Relaxed structures: C2H2N6O4

Hydrostatic pressure was applied to C2H2N6O4. The atoms and the lattice relaxed at each pressure.

C2H2N6O4 (P21/c), relaxed in r2SCAN+rVV10:
{"group": "P2_1/c", "cell": {"a": 8.836, "b": 7.653, "c": 9.866, "beta": 117.34}, "sites": [["C", "4e", 0.199, 0.1239, 0.7157], ["C", "4e", 0.2798, 0.6931, 0.4839], ["H", "4e", 0.1842, 0.7159, 0.5223], ["H", "4e", 0.4016, 0.6511, 0.5754], ["N", "4e", 0.0404, 0.0618, 0.6662], ["N", "4e", 0.0531, 0.5618, 0.2609], ["N", "4e", 0.2176, 0.5687, 0.3629], ["N", "4e", 0.2398, 0.2372, 0.1393], ["N", "4e", 0.3079, 0.6325, 0.9251], ["N", "4e", 0.3143, 0.0452, 0.8386], ["O", "4e", 0.1201, 0.174, 0.0275], ["O", "4e", 0.2893, 0.6247, 0.7955], ["O", "4e", 0.3466, 0.5127, 0.0156], ["O", "4e", 0.3888, 0.1946, 0.1905]]}

C2H2N6O4 (P21/c), at 2 GPa, relaxed in r2SCAN+D3(BJ):
{"group": "P2_1/c", "cell": {"a": 8.572, "b": 7.549, "c": 9.575, "beta": 117.02}, "sites": [["C", "4e", 0.1995, 0.1263, 0.7133], ["C", "4e", 0.2836, 0.6988, 0.4854], ["H", "4e", 0.1865, 0.7207, 0.5267], ["H", "4e", 0.4094, 0.6573, 0.5778], ["N", "4e", 0.0377, 0.0603, 0.6612], ["N", "4e", 0.0513, 0.5672, 0.2566], ["N", "4e", 0.2198, 0.5726, 0.3616], ["N", "4e", 0.2398, 0.2311, 0.1359], ["N", "4e", 0.3086, 0.6254, 0.9228], ["N", "4e", 0.318, 0.0461, 0.8386], ["O", "4e", 0.1157, 0.1658, 0.0233], ["O", "4e", 0.2871, 0.6184, 0.7888], ["O", "4e", 0.3474, 0.5026, 0.0143], ["O", "4e", 0.3926, 0.1877, 0.1865]]}

C2H2N6O4 (P21/c), at 2 GPa, relaxed in rVV10:
{"group": "P2_1/c", "cell": {"a": 8.541, "b": 7.642, "c": 9.548, "beta": 116.64}, "sites": [["C", "4e", 0.1983, 0.1268, 0.7123], ["C", "4e", 0.2846, 0.6974, 0.4873], ["H", "4e", 0.1868, 0.7185, 0.5298], ["H", "4e", 0.4114, 0.6552, 0.5792], ["N", "4e", 0.0357, 0.059, 0.6592], ["N", "4e", 0.0496, 0.5691, 0.255], ["N", "4e", 0.2201, 0.5729, 0.3617], ["N", "4e", 0.2381, 0.2302, 0.1342], ["N", "4e", 0.3109, 0.6263, 0.9255], ["N", "4e", 0.3182, 0.0478, 0.8386], ["O", "4e", 0.1116, 0.1648, 0.0205], ["O", "4e", 0.2906, 0.6175, 0.7898], ["O", "4e", 0.3497, 0.5041, 0.0191], ["O", "4e", 0.393, 0.1852, 0.1847]]}

C2H2N6O4 (P21/c), at 2 GPa, relaxed in r2SCAN+rVV10:
{"group": "P2_1/c", "cell": {"a": 8.521, "b": 7.52, "c": 9.525, "beta": 116.91}, "sites": [["C", "4e", 0.1992, 0.1263, 0.7135], ["C", "4e", 0.2834, 0.7003, 0.4865], ["H", "4e", 0.1854, 0.7225, 0.528], ["H", "4e", 0.4099, 0.6586, 0.5795], ["N", "4e", 0.0369, 0.0594, 0.6607], ["N", "4e", 0.0506, 0.5688, 0.2565], ["N", "4e", 0.2196, 0.5735, 0.3623], ["N", "4e", 0.2398, 0.2304, 0.1358], ["N", "4e", 0.3087, 0.6237, 0.9232], ["N", "4e", 0.3182, 0.0462, 0.8395], ["O", "4e", 0.1149, 0.1649, 0.0228], ["O", "4e", 0.2874, 0.6173, 0.7886], ["O", "4e", 0.3474, 0.0002, 0.5146], ["O", "4e", 0.3933, 0.1865, 0.1864]]}

C2H2N6O4 (P21/c), at 2 GPa, relaxed in HSE06+D3(BJ):
{"group": "P2_1/c", "cell": {"a": 8.65, "b": 7.612, "c": 9.636, "beta": 117.04}, "sites": [["C", "4e", 0.2001, 0.1255, 0.714], ["C", "4e", 0.2837, 0.6967, 0.4828], ["H", "4e", 0.1886, 0.7172, 0.5253], ["H", "4e", 0.4087, 0.6555, 0.5743], ["N", "4e", 0.0401, 0.0615, 0.6641], ["N", "4e", 0.0547, 0.5642, 0.2586], ["N", "4e", 0.2203, 0.5713, 0.3603], ["N", "4e", 0.2401, 0.2333, 0.1369], ["N", "4e", 0.3078, 0.6297, 0.9219], ["N", "4e", 0.317, 0.0451, 0.8368], ["O", "4e", 0.1183, 0.1696, 0.0259], ["O", "4e", 0.2872, 0.6218, 0.7901], ["O", "4e", 0.3457, 0.5098, 0.0127], ["O", "4e", 0.39, 0.1909, 0.1871]]}

C2H2N6O4 (P21/c), at 4 GPa, relaxed in r2SCAN+D3(BJ):
{"group": "P2_1/c", "cell": {"a": 8.369, "b": 7.461, "c": 9.351, "beta": 116.76}, "sites": [["C", "4e", 0.1993, 0.1274, 0.7128], ["C", "4e", 0.2856, 0.7038, 0.4882], ["H", "4e", 0.1866, 0.7255, 0.5312], ["H", "4e", 0.4144, 0.6625, 0.582], ["N", "4e", 0.0351, 0.0583, 0.6584], ["N", "4e", 0.0494, 0.5721, 0.2547], ["N", "4e", 0.2209, 0.5759, 0.3624], ["N", "4e", 0.2394, 0.2276, 0.134], ["N", "4e", 0.3091, 0.6198, 0.9226], ["N", "4e", 0.3204, 0.0465, 0.8404], ["O", "4e", 0.1118, 0.1617, 0.02], ["O", "4e", 0.2859, 0.6142, 0.7853], ["O", "4e", 0.3478, 0.0059, 0.5143], ["O", "4e", 0.3952, 0.183, 0.1844]]}

C2H2N6O4 (P21/c), at 4 GPa, relaxed in rVV10:
{"group": "P2_1/c", "cell": {"a": 8.355, "b": 7.551, "c": 9.344, "beta": 116.47}, "sites": [["C", "4e", 0.1989, 0.1286, 0.7118], ["C", "4e", 0.2863, 0.7022, 0.4892], ["H", "4e", 0.1866, 0.7227, 0.533], ["H", "4e", 0.416, 0.6603, 0.5825], ["N", "4e", 0.0339, 0.0581, 0.656], ["N", "4e", 0.0481, 0.5732, 0.2521], ["N", "4e", 0.2214, 0.576, 0.3617], ["N", "4e", 0.2388, 0.226, 0.133], ["N", "4e", 0.3106, 0.6208, 0.9245], ["N", "4e", 0.3209, 0.0484, 0.8402], ["O", "4e", 0.109, 0.1593, 0.0182], ["O", "4e", 0.2881, 0.6132, 0.7855], ["O", "4e", 0.3495, 0.0043, 0.5184], ["O", "4e", 0.3966, 0.1806, 0.1831]]}

C2H2N6O4 (P21/c), at 4 GPa, relaxed in r2SCAN+rVV10:
{"group": "P2_1/c", "cell": {"a": 8.33, "b": 7.437, "c": 9.317, "beta": 116.68}, "sites": [["C", "4e", 0.1994, 0.1275, 0.713], ["C", "4e", 0.2855, 0.7051, 0.4888], ["H", "4e", 0.1858, 0.7271, 0.5319], ["H", "4e", 0.4149, 0.6638, 0.583], ["N", "4e", 0.0347, 0.0578, 0.6578], ["N", "4e", 0.049, 0.5731, 0.2544], ["N", "4e", 0.2209, 0.5766, 0.3628], ["N", "4e", 0.2397, 0.2268, 0.134], ["N", "4e", 0.3089, 0.6183, 0.9223], ["N", "4e", 0.3208, 0.0466, 0.8411], ["O", "4e", 0.1115, 0.1608, 0.0196], ["O", "4e", 0.2857, 0.6134, 0.7845], ["O", "4e", 0.3475, 0.0085, 0.5137], ["O", "4e", 0.3961, 0.1819, 0.1845]]}

C2H2N6O4 (P21/c), at 4 GPa, relaxed in HSE06+D3(BJ):
{"group": "P2_1/c", "cell": {"a": 8.42, "b": 7.508, "c": 9.388, "beta": 116.75}, "sites": [["C", "4e", 0.1997, 0.1268, 0.713], ["C", "4e", 0.2857, 0.7018, 0.4858], ["H", "4e", 0.1884, 0.7223, 0.53], ["H", "4e", 0.4138, 0.6606, 0.5787], ["N", "4e", 0.0369, 0.0594, 0.6605], ["N", "4e", 0.0521, 0.5694, 0.2561], ["N", "4e", 0.2211, 0.5748, 0.3608], ["N", "4e", 0.2395, 0.2292, 0.1345], ["N", "4e", 0.3086, 0.6235, 0.9219], ["N", "4e", 0.3194, 0.0457, 0.8384], ["O", "4e", 0.1141, 0.1647, 0.0219], ["O", "4e", 0.2864, 0.6167, 0.7864], ["O", "4e", 0.3466, 0.5005, 0.0133], ["O", "4e", 0.3929, 0.1855, 0.1845]]}

C2H2N6O4 (P21/c), at 6 GPa, relaxed in r2SCAN+rVV10:
{"group": "P2_1/c", "cell": {"a": 8.187, "b": 7.375, "c": 9.157, "beta": 116.47}, "sites": [["C", "4e", 0.1998, 0.1281, 0.7129], ["C", "4e", 0.2874, 0.7098, 0.4903], ["H", "4e", 0.1866, 0.7318, 0.5348], ["H", "4e", 0.4192, 0.6693, 0.5854], ["N", "4e", 0.0333, 0.0563, 0.6562], ["N", "4e", 0.048, 0.5767, 0.2532], ["N", "4e", 0.2222, 0.5794, 0.3634], ["N", "4e", 0.2398, 0.2247, 0.133], ["N", "4e", 0.3086, 0.6136, 0.9206], ["N", "4e", 0.323, 0.0463, 0.8425], ["O", "4e", 0.1091, 0.1584, 0.0175], ["O", "4e", 0.2835, 0.6107, 0.7801], ["O", "4e", 0.3468, 0.016, 0.5114], ["O", "4e", 0.3984, 0.1788, 0.1831]]}
